Relaxed structures: Ag2AuSn

One point defect at a time was put into Ag2AuSn: Au vacancy; Sn-on-Au antisite; Sn vacancy. The perfect cell has 32 atoms. Its lattice was held, and the atoms relaxed.

A neutral Au vacancy in Ag2AuSn (P4/mmm), 32-atom cell, relaxed in r2SCAN (VASP):
{"group": "I4/mmm", "cell": {"a": 11.766, "c": 8.744}, "sites": [["Ag", "16k", 0.1254, 0.3746, 0.25], ["Ag", "16m", 0.1234, 0.1234, 0.248], ["Au", "2b", 0, 0, 0.5], ["Au", "4c", 0, 0.5, 0], ["Au", "8h", 0.2493, 0.2493, 0], ["Sn", "8i", 0, 0.2469, 0], ["Sn", "8j", 0, 0.2508, 0.5]]}

A neutral Au vacancy in Ag2AuSn (P4/mmm), 32-atom cell, relaxed in PBEsol (VASP):
{"group": "I4/mmm", "cell": {"a": 11.672, "c": 8.578}, "sites": [["Ag", "16k", 0.1253, 0.3747, 0.25], ["Ag", "16m", 0.1238, 0.1238, 0.2503], ["Au", "2a", 0, 0, 0], ["Au", "4c", 0, 0.5, 0], ["Au", "8h", 0.2491, 0.2491, 0.5], ["Sn", "8i", 0, 0.2513, 0], ["Sn", "8j", 0, 0.2443, 0.5]]}

A neutral Sn-on-Au antisite in Ag2AuSn (P4/mmm), 32-atom cell, relaxed in r2SCAN (VASP):
{"group": "I4/mmm", "cell": {"a": 11.766, "c": 8.744}, "sites": [["Ag", "16k", 0.125, 0.375, 0.25], ["Ag", "16m", 0.1267, 0.1267, 0.2537], ["Au", "2b", 0, 0, 0.5], ["Au", "4c", 0, 0.5, 0], ["Au", "8h", 0.2479, 0.2479, 0], ["Sn", "2a", 0, 0, 0], ["Sn", "8i", 0, 0.2591, 0], ["Sn", "8j", 0, 0.2493, 0.5]]}

A neutral Sn-on-Au antisite in Ag2AuSn (P4/mmm), 32-atom cell, relaxed in PBEsol (VASP):
{"group": "I4/mmm", "cell": {"a": 11.672, "c": 8.578}, "sites": [["Ag", "16k", 0.1251, 0.3749, 0.25], ["Ag", "16m", 0.1266, 0.1266, 0.2465], ["Au", "2a", 0, 0, 0], ["Au", "4c", 0, 0.5, 0], ["Au", "8h", 0.2478, 0.2478, 0.5], ["Sn", "2b", 0, 0, 0.5], ["Sn", "8i", 0, 0.2494, 0], ["Sn", "8j", 0, 0.2587, 0.5]]}

A neutral Sn vacancy in Ag2AuSn (P4/mmm), 32-atom cell, relaxed in r2SCAN (VASP):
{"group": "I4/mmm", "cell": {"a": 11.766, "c": 8.744}, "sites": [["Ag", "16k", 0.1256, 0.3744, 0.25], ["Ag", "16m", 0.1221, 0.1221, 0.2451], ["Au", "8i", 0, 0.2443, 0], ["Au", "8j", 0, 0.2515, 0.5], ["Sn", "2b", 0, 0, 0.5], ["Sn", "4c", 0, 0.5, 0], ["Sn", "8h", 0.2473, 0.2473, 0]]}

A neutral Sn vacancy in Ag2AuSn (P4/mmm), 32-atom cell, relaxed in PBEsol (VASP):
{"group": "I4/mmm", "cell": {"a": 11.672, "c": 8.578}, "sites": [["Ag", "16k", 0.1255, 0.3745, 0.25], ["Ag", "16m", 0.1221, 0.1221, 0.245], ["Au", "8i", 0, 0.2445, 0], ["Au", "8j", 0, 0.2511, 0.5], ["Sn", "2b", 0, 0, 0.5], ["Sn", "4c", 0, 0.5, 0], ["Sn", "8h", 0.2483, 0.2483, 0]]}
